Relaxed structures: MoVTe4

One point defect at a time was put into MoVTe4: V interstitial; O interstitial. The perfect cell has 24 atoms. Its lattice was held, and the atoms relaxed.

A neutral V interstitial in MoVTe4 (P-6m2), 24-atom cell, spin-polarized, relaxed in rev-vdW-DF2 (VASP):
{"group": "P-6m2", "cell": {"a": 7.117, "c": 13.776}, "sites": [["Mo", "1c", "1/3", "2/3", 0], ["Mo", "3j", 0.3347, 0.1673, 0], ["Te", "2h", "1/3", "2/3", 0.3532], ["Te", "2i", "2/3", "1/3", 0.1318], ["Te", "6n", 0.166, 0.332, 0.1304], ["Te", "6n", 0.3364, 0.1682, 0.3749], ["V", "1b", 0, 0, 0.5], ["V", "1f", "2/3", "1/3", 0.5], ["V", "3k", 0.1931, 0.3862, 0.5]]}

A neutral O interstitial in MoVTe4 (P-6m2), 24-atom cell, spin-polarized, relaxed in rev-vdW-DF2 (VASP):
{"group": "P-6m2", "cell": {"a": 7.117, "c": 13.776}, "sites": [["Mo", "1c", "1/3", "2/3", 0], ["Mo", "3j", 0.3327, 0.1664, 0], ["O", "1b", 0, 0, 0.5], ["Te", "2h", "1/3", "2/3", 0.3754], ["Te", "2i", "2/3", "1/3", 0.1305], ["Te", "6n", 0.1666, 0.3331, 0.1311], ["Te", "6n", 0.3477, 0.1739, 0.3669], ["V", "1f", "2/3", "1/3", 0.5], ["V", "3k", 0.1609, 0.3217, 0.5]]}
